Relaxed structures: NiSb

One point defect at a time was put into NiSb: Ni vacancy; Sb vacancy. The perfect cell has 48 atoms. Its lattice was held, and the atoms relaxed.

A neutral Ni vacancy in NiSb (P63/mmc), 48-atom cell, relaxed in PBE:
{"group": "R-3", "cell": {"a": 13.768, "c": 15.493}, "sites": [["Ni", "3b", 0, 0, 0.5], ["Ni", "6c", 0, 0, 0.1654], ["Ni", "6c", 0, 0, 0.3337], ["Ni", "9d", 0, 0.5, 0.5], ["Ni", "9e", 0, 0.5, 0], ["Ni", "18f", 0.0012, 0.501, 0.1662], ["Ni", "18f", 0.0055, 0.5024, 0.6669], ["Sb", "18f", 0.0001, 0.6672, 0.7509], ["Sb", "18f", 0.0003, 0.1638, 0.0851], ["Sb", "18f", 0.0009, 0.1677, 0.7494], ["Sb", "18f", 0.0013, 0.8335, 0.584]]}

A neutral Sb vacancy in NiSb (P63/mmc), 48-atom cell, relaxed in PBE:
{"group": "R32", "cell": {"a": 13.768, "c": 15.493}, "sites": [["Ni", "18f", 0.0006, 0.8296, 0.5834], ["Ni", "18f", 0.0011, 0.8333, 0.2504], ["Ni", "18f", 0.0021, 0.8343, 0.0839], ["Ni", "18f", 0.0024, 0.3293, 0.749], ["Sb", "6c", 0, 0, 0.1684], ["Sb", "9d", 0, 0.1663, 0], ["Sb", "9d", 0, 0.667, 0], ["Sb", "9e", 0, 0.5019, 0.5], ["Sb", "18f", 0.0004, 0.1637, 0.6605], ["Sb", "18f", 0.0021, 0.4992, 0.1668]]}
